Relaxed structures: Sr3SiO

In Sr3SiO, one Si atom in 8 was replaced by Ge, As or Sn. All runs used one cell of 40 atoms, in which the atoms and the lattice relaxed.

Ge substituting for Si in Sr3SiO (Pnma), 1 in 8, relaxed in r2SCAN:
40
Lattice="-7.1448 0 -7.1232 7.145 0 -7.1234 0 -10.0932 0" pbc="T T T"
Sr 0.07 -2.523 -13.825
Sr -1.57 -9.783 -12.248
Sr -1.57 -5.357 -12.248
Si 0.173 -7.57 -10.722
Si -0.172 -2.523 -10.646
Sr -3.637 -7.57 -10.263
Sr 3.508 -7.57 -10.265
Sr 1.569 -4.74 -9.124
Sr 1.569 -0.306 -9.124
Sr -2.003 -4.736 -8.687
Sr 5.143 -4.736 -8.687
Sr -2.003 -0.311 -8.687
Sr 5.143 -0.31 -8.687
Sr -0.068 -7.57 -7.543
Si -3.744 -2.523 -7.161
Ge 3.401 -2.523 -7.16
Si -3.4 -7.57 -7.085
Si 3.745 -7.57 -7.086
O 0 -5.047 -7.123
O 0 0 -7.123
Sr 0.065 -2.523 -6.704
Sr -5.142 -9.782 -5.561
Sr 2.001 -9.779 -5.558
Sr -5.142 -5.358 -5.561
Sr 2.001 -5.36 -5.558
Sr -1.57 -9.784 -5.125
Sr -1.57 -5.356 -5.125
Sr -3.507 -2.523 -3.983
Sr 3.638 -2.523 -3.982
Si 0.172 -7.57 -3.599
O -3.572 -5.047 -3.562
O 3.572 -5.047 -3.561
O -3.572 0 -3.562
O 3.572 0.001 -3.561
Si -0.172 -2.523 -3.524
Sr 1.57 -4.737 -1.999
Sr 1.57 -0.31 -1.999
Sr -0.067 -7.57 -0.42
O 0.001 -5.047 0
O 0.001 0 0

Ge substituting for Si in Sr3SiO (Pnma), 1 in 8, relaxed in PBEsol:
40
Lattice="-7.0794 0 -7.0461 7.0798 0 -7.0466 0 -9.9961 0" pbc="T T T"
Sr 0.074 -2.499 -13.665
Sr -1.55 -9.681 -12.109
Sr -1.55 -5.313 -12.109
Si 0.187 -7.497 -10.614
Si -0.186 -2.499 -10.524
Sr -3.608 -7.497 -10.142
Sr 3.472 -7.497 -10.143
Sr 1.548 -4.687 -9.032
Sr 1.548 -0.311 -9.032
Sr -1.99 -4.682 -8.586
Sr 5.093 -4.685 -8.588
Sr -1.99 -0.316 -8.586
Sr 5.093 -0.313 -8.588
Sr -0.072 -7.497 -7.474
Si -3.723 -2.499 -7.09
Ge 3.358 -2.499 -7.09
Si -3.354 -7.497 -7.003
Si 3.726 -7.497 -7.002
O -7.078 -4.998 -7.046
O 0 -4.999 -7.047
O -7.078 0 -7.046
O 0 0.001 -7.047
Sr 0.066 -2.499 -6.621
Sr -5.089 -9.68 -5.507
Sr 1.987 -9.676 -5.504
Sr -5.089 -5.315 -5.507
Sr 1.987 -5.318 -5.504
Sr -1.551 -9.681 -5.064
Sr -1.551 -5.313 -5.064
Sr -3.47 -2.499 -3.95
Sr 3.608 -2.499 -3.947
Si 0.184 -7.497 -3.566
O -3.54 -4.999 -3.524
O 3.539 -4.999 -3.522
Si -0.184 -2.499 -3.48
O -3.54 0.001 -3.524
O 3.539 0.001 -3.522
Sr 1.551 -4.683 -1.983
Sr 1.551 -0.315 -1.983
Sr -0.07 -7.497 -0.425

As substituting for Si in Sr3SiO (Pnma), 1 in 8, spin-polarized, relaxed in r2SCAN:
40
Lattice="-7.1337 0 -7.1219 7.1203 0 -7.1084 0 -10.0793 0" pbc="T T T"
Sr 0.106 -2.52 -13.827
Sr -1.561 -9.761 -12.227
Sr -1.561 -5.358 -12.227
Si 0.152 -7.559 -10.693
O 3.552 -5.028 -10.651
O 3.552 -0.011 -10.651
Si -0.154 -2.52 -10.648
Sr -3.632 -7.559 -10.278
Sr 3.507 -7.559 -10.254
Sr 1.546 -4.769 -9.116
Sr 1.546 -0.271 -9.116
Sr -1.999 -4.762 -8.687
Sr 5.138 -4.744 -8.687
Sr -1.999 -0.278 -8.687
Sr 5.138 -0.295 -8.687
Sr -0.068 -7.559 -7.506
Si -3.706 -2.52 -7.166
As 3.369 -2.52 -7.155
Si -3.417 -7.559 -7.09
Si 3.712 -7.559 -7.063
O 0.004 -5.03 -7.114
O 7.109 -5.03 -7.108
O 0.004 -0.009 -7.114
O 7.109 -0.009 -7.108
Sr -0.001 -2.52 -6.723
Sr -5.138 -9.768 -5.55
Sr -5.138 -5.351 -5.55
Sr 1.97 -9.771 -5.53
Sr 1.97 -5.348 -5.53
Sr -1.584 -9.785 -5.128
Sr -1.584 -5.334 -5.128
Sr -3.532 -2.52 -3.998
Sr 3.626 -2.52 -3.929
Si 0.147 -7.559 -3.595
O 3.562 -5.029 -3.573
O 3.562 -0.011 -3.573
Si -0.165 -2.52 -3.522
Sr 1.575 -4.746 -1.987
Sr 1.575 -0.293 -1.987
Sr -0.052 -7.559 -0.411

As substituting for Si in Sr3SiO (Pnma), 1 in 8, spin-polarized, relaxed in PBEsol:
40
Lattice="-7.066 0 -7.0471 7.0529 0 -7.0338 0 -9.9809 0" pbc="T T T"
Sr 0.101 -2.495 -13.668
Sr -1.546 -9.656 -12.097
Sr -1.546 -5.315 -12.097
Si 0.163 -7.486 -10.589
O 3.518 -4.981 -10.543
Si -0.163 -2.495 -10.529
O 3.518 -0.01 -10.543
Sr -3.604 -7.486 -10.16
Sr 3.472 -7.486 -10.13
Sr 1.531 -4.712 -9.023
Sr 1.531 -0.278 -9.023
Sr -1.984 -4.706 -8.591
Sr 5.085 -4.692 -8.592
Sr -1.984 -0.285 -8.591
Sr 5.085 -0.299 -8.592
Sr -0.062 -7.486 -7.439
Si -3.684 -2.495 -7.095
As 3.327 -2.495 -7.09
Si -3.369 -7.486 -7.011
Si 3.683 -7.486 -6.98
O 0.002 -4.981 -7.039
O 7.044 -4.982 -7.033
O 0.002 -0.009 -7.039
O 7.044 -0.008 -7.033
Sr 0.006 -2.495 -6.639
Sr -5.085 -9.661 -5.497
Sr 1.956 -9.672 -5.477
Sr -5.085 -5.31 -5.497
Sr 1.956 -5.299 -5.477
Sr -1.562 -9.678 -5.068
Sr -1.562 -5.293 -5.068
Sr -3.495 -2.495 -3.964
Sr 3.598 -2.495 -3.905
Si 0.157 -7.486 -3.561
O 3.529 -4.979 -3.532
Si -0.178 -2.495 -3.48
O 3.529 -0.011 -3.532
Sr 1.553 -4.689 -1.973
Sr 1.553 -0.302 -1.973
Sr -0.058 -7.486 -0.419

Sn substituting for Si in Sr3SiO (Pnma), 1 in 8, relaxed in r2SCAN:
40
Lattice="-7.1518 0 -7.1472 7.1551 0 -7.1506 0 -10.1178 0" pbc="T T T"
Sr 0.028 -2.529 -13.921
Sr -1.601 -9.837 -12.317
Sr -1.601 -5.339 -12.317
Si 0.141 -7.588 -10.769
O -3.58 -10.107 -10.703
O -3.58 -5.069 -10.703
Si -0.161 -2.529 -10.696
Sr -3.629 -7.588 -10.306
Sr 3.448 -7.588 -10.341
Sr 1.571 -4.756 -9.16
Sr 1.571 -0.303 -9.16
Sr 5.213 -4.876 -8.788
Sr 5.213 -0.183 -8.788
Sr -1.988 -4.781 -8.726
Sr -1.988 -0.278 -8.726
Sr -0.033 -7.588 -7.584
Si -3.714 -2.529 -7.184
Sn 3.481 -2.529 -7.172
O -7.137 -10.109 -7.15
O -0.007 -10.107 -7.15
Si -3.424 -7.588 -7.104
Si 3.726 -7.588 -7.126
O -7.137 -5.067 -7.15
O -0.007 -5.07 -7.15
Sr -0.007 -2.529 -6.724
Sr -5.155 -9.864 -5.573
Sr 1.978 -9.807 -5.552
Sr 1.978 -5.37 -5.552
Sr -5.155 -5.313 -5.573
Sr -1.593 -9.776 -5.174
Sr -1.593 -5.4 -5.174
Sr -3.459 -2.529 -3.954
Sr 3.635 -2.529 -3.872
O -3.576 -10.106 -3.59
Si 0.141 -7.588 -3.567
O -3.576 -5.071 -3.59
Si -0.135 -2.529 -3.536
Sr 1.587 -4.765 -1.989
Sr 1.587 -0.294 -1.989
Sr -0.009 -7.588 -0.348

Sn substituting for Si in Sr3SiO (Pnma), 1 in 8, relaxed in PBEsol:
40
Lattice="-7.0843 0 -7.0705 7.0873 0 -7.0736 0 -10.0185 0" pbc="T T T"
Sr 0.035 -2.505 -13.758
Sr -1.582 -9.733 -12.179
Sr -1.582 -5.295 -12.179
Si 0.155 -7.514 -10.659
O -3.547 -10.008 -10.588
O -3.547 -5.02 -10.588
Si -0.175 -2.505 -10.572
Sr -3.598 -7.514 -10.184
Sr 3.414 -7.514 -10.213
Sr 1.549 -4.702 -9.071
Sr 1.549 -0.307 -9.071
Sr 5.16 -4.814 -8.69
Sr 5.16 -0.195 -8.69
Sr -1.975 -4.723 -8.626
Sr -1.975 -0.286 -8.626
Sr -0.04 -7.514 -7.515
O -7.071 -10.011 -7.073
O -0.005 -10.009 -7.073
O -7.071 -5.017 -7.073
O -0.005 -5.019 -7.073
Si -3.693 -2.505 -7.111
Sn 3.44 -2.505 -7.096
Si -3.377 -7.514 -7.023
Si 3.71 -7.514 -7.04
Sr -0.001 -2.505 -6.639
Sr -5.1 -9.752 -5.521
Sr 1.965 -9.7 -5.5
Sr -5.1 -5.275 -5.521
Sr 1.965 -5.328 -5.5
Sr -1.573 -9.671 -5.113
Sr -1.573 -5.356 -5.113
Sr -3.428 -2.505 -3.927
Sr 3.602 -2.505 -3.839
O -3.543 -10.007 -3.552
O -3.543 -5.021 -3.552
Si 0.154 -7.514 -3.532
Si -0.149 -2.505 -3.487
Sr 1.566 -4.711 -1.974
Sr 1.566 -0.298 -1.974
Sr -0.019 -7.514 -0.359
